Relaxed structures: HfZrS4

One point defect at a time was put into HfZrS4: Zr vacancy; Hf vacancy; Hf interstitial. The perfect cell has 36 atoms. Its lattice was held, and the atoms relaxed.

A neutral Zr vacancy in HfZrS4 (P-3m1), 36-atom cell, relaxed in PBE+D3(BJ) (GPAW):
35
Lattice="0 6.2679 0 -5.4281 -3.1339 0 0 0 22.9213" pbc="T T T"
S -5.181 0.985 1.366
S -1.558 0.992 1.388
S -3.364 4.139 1.365
Zr -5.175 3.082 2.822
Zr -1.558 3.084 2.848
Zr -3.369 -0.05 2.85
S -5.181 -1.099 4.303
S -3.378 2.045 4.303
S -1.558 5.174 4.304
S -5.418 1.041 7.126
S -1.799 1.041 7.125
S -3.609 4.175 7.126
Hf -3.612 -0.002 8.577
Hf -5.421 3.131 8.577
Hf -1.802 3.131 8.577
S -5.425 -1.046 10.029
S -3.615 2.088 10.029
S -1.806 5.222 10.029
S -3.866 -2.036 12.883
S -2.051 1.091 12.885
S -0.244 4.232 12.884
Hf -3.867 0.051 14.333
Hf -0.25 0.054 14.344
Hf -2.056 3.185 14.327
S -2.059 -1.002 15.796
S -3.871 2.147 15.774
S -0.246 2.147 15.796
S -2.454 1.095 18.357
S -4.039 -1.938 18.996
S -0.292 4.811 19.359
Zr -1.791 2.868 19.876
Zr -3.655 0.266 20.256
S -5.156 -1.675 20.779
S -1.412 5.072 21.14
S -2.993 2.039 21.774

A neutral Hf vacancy in HfZrS4 (P-3m1), 36-atom cell, spin-polarized, relaxed in PBE+D3(BJ) (GPAW):
{"group": "P31m", "cell": {"a": 6.268, "c": 22.921}, "sites": [["Hf", "1a", 0, 0, 0.379], ["Hf", "2b", "1/3", "2/3", 0.3785], ["Hf", "2b", "1/3", "2/3", 0.6256], ["S", "3c", 0, 0.3218, 0.6849], ["S", "3c", 0, 0.3326, 0.9354], ["S", "3c", 0, 0.3333, 0.1885], ["S", "3c", 0, 0.3341, 0.442], ["S", "3c", 0, 0.6656, 0.8073], ["S", "3c", 0, 0.6667, 0.0604], ["S", "3c", 0, 0.6673, 0.315], ["S", "3c", 0, 0.6788, 0.5666], ["Zr", "1a", 0, 0, 0.1244], ["Zr", "1a", 0, 0, 0.8708], ["Zr", "2b", "1/3", "2/3", 0.1244], ["Zr", "2b", "1/3", "2/3", 0.8715]]}

A neutral Hf interstitial in HfZrS4 (P-3m1), 36-atom cell, spin-polarized, relaxed in PBE+D3(BJ) (GPAW):
{"group": "P-31m", "cell": {"a": 6.268, "c": 22.921}, "sites": [["Hf", "1b", 0, 0, 0.5], ["Hf", "2e", 0, 0, 0.3692], ["Hf", "4h", "1/3", "2/3", 0.3697], ["S", "6k", 0, 0.3332, 0.1877], ["S", "6k", 0, 0.3335, 0.9402], ["S", "6k", 0, 0.3361, 0.6923], ["S", "6k", 0, 0.338, 0.4374], ["Zr", "2e", 0, 0, 0.1234], ["Zr", "4h", "1/3", "2/3", 0.1236]]}
